Computed properties of HfZrTi2Ge2Si6 (C2)

HfZrTi2Ge2Si6 was built from HfTiGeSi3 (C2; itself made from TiSi2 by substitution) by replacing 50% of the Hf by Zr in an ordered pattern.

r2SCAN: meta-GGA DFT (VASP), gave the structure
PBEsol: plane-wave DFT (GPAW), relaxed for itself
PET-OMat-S: machine-learned potential, relaxed for itself

Computing times, on virtual CPUs of a shared server
Method | k-points | One run
r2SCAN (VASP) | 6×5×5 | not given
r2SCAN (GPAW) | 6×5×5 | 4 min on 8 CPUs
PBEsol (GPAW) | 6×5×5 | 4.5 min on 2 CPUs
LAK (VASP) | 6×5×5 | not given
PET-OMat-S | n/a | under 1 s on 1 CPU
One run is the wall time to compute the 12-atom cell from scratch, at fixed geometry with those k-points, plus any analysis of its bands, orbitals and charges, which differs between methods.

The density of states is a broadened average over interpolated bands, and can be 20% or more from the value at the Fermi level itself.

data_HfZrTi2Ge2Si6
_symmetry_space_group_name_H-M 'C2'
_symmetry_Int_Tables_number 5
_cell_length_a 8.804
_cell_length_b 8.555
_cell_length_c 4.978
_cell_angle_alpha 90
_cell_angle_beta 90
_cell_angle_gamma 90
loop_
_atom_site_label
_atom_site_fract_x
_atom_site_fract_y
_atom_site_fract_z
Si1 0 0.6574 0.5
Si2 0 0.1602 0
Si3 0 0.3396 0.5
Si4 0 0.8368 0
Si5 0.2492 0.5938 0.2491
Ti1 0.25 0.2495 0.25
Ge1 0.2507 0.9085 0.2491
Zr1 0 0.0011 0.5
Hf1 0 0.5012 0

Formation energy (eV/atom): r2SCAN gives −0.453, PBEsol gives −0.593, PET-OMat-S gives −0.471
Volume per atom (Å³): r2SCAN gives 15.62, PBEsol gives 15.39, PET-OMat-S gives 15.85
Bulk modulus (GPa): PET-OMat-S gives 124
Density of states within 0.4 eV of E_F (states/eV per atom): r2SCAN gives 0.32, PBEsol gives 0.34

It has no band gap in r2SCAN.

At 0 K, PET-OMat-S finds no imaginary vibration in a supercell of 24 atoms.